Computed properties of BaSrGa2Al2 (P4mm)

The starting structure is a calculated one from the Open Quantum Materials Database.

Method
The DFT code relaxed the cell in r2SCAN, with the DFT code's soft PAW datasets, plane waves to 500 eV, Gaussian smearing of 0.1 eV. A copy was also relaxed with the hybrid HSE06.

Computing times, on virtual CPUs of a shared AMD EPYC server
Method | k-points | One run
r2SCAN | 9×9×5 | 62 s on 1 CPU
r2SCAN+D3(BJ)-ATM+SOC | 9×9×5 | 96 s on 1 CPU
HSE06 | 7×7×4 | 48 s on 4 CPUs
HSE12s | 7×7×4 | 46 s on 4 CPUs
One run is the wall time to compute the 6-atom cell from scratch, at fixed geometry with those k-points, plus any analysis of its bands, orbitals and charges, which differs between methods.

The plasma energy is the unscreened one, from the bands' slopes on the Fermi surface, which was sampled on a fine grid of its own, and not on the k-mesh. It is not the plasmon's energy, which is shifted by transitions between bands. Among metals that have been measured, Drude fits to optical data mostly come within 10% of such values for simple and noble metals. They are up to about 40% lower for transition metals and their compounds, and lower still for strongly correlated ones. The mean over directions is a root mean square, and can be far from the value in any one direction: here the values in the basal plane and along c differ by a factor of up to 3.6. The resistivity is only the part that phonons cause in a perfect, ordered crystal, by the Boltzmann equation with harmonic phonons and no thermal expansion. In tests, half of 74 compounds measured 1.1 to 2 times r2SCAN's value, or 1.2 to 2.1 times PBEsol's, in part from their defects. A quarter measured more, carbides often several times as much, and a few about a third less than was computed. The mean over directions is the inverse of the mean conductivity, and is near a polycrystal's value. HSE06 tends to make a metal's bands too wide and its moments too large, so a GGA is often nearer to measurement.

Structure
data_BaSrGa2Al2
_symmetry_space_group_name_H-M 'P4mm'
_symmetry_Int_Tables_number 99
_cell_length_a 4.445
_cell_length_b 4.445
_cell_length_c 8.04
_cell_angle_alpha 90
_cell_angle_beta 90
_cell_angle_gamma 90
loop_
_atom_site_label
_atom_site_fract_x
_atom_site_fract_y
_atom_site_fract_z
Al1 0 0.5 0.6708
Ga1 0 0 0.4737
Ga2 0.5 0.5 0.8645
Sr1 0.5 0.5 0.3599
Ba1 0 0 0.0033

Properties
Formation energy (eV/atom): r2SCAN gives −0.455, HSE06 gives −0.429
Volume per atom (Å³): r2SCAN gives 26.48, HSE06 gives 26.69
Resistivity from phonons at 300 K (mean over directions), in μΩ cm: r2SCAN gives 37.0
Drude plasma energy (mean over directions), in eV: r2SCAN gives 2.47

It has no band gap in r2SCAN. It has none in HSE06 or HSE12s either.

Stability
At 0 K, r2SCAN finds no imaginary vibration in a supercell of 108 atoms.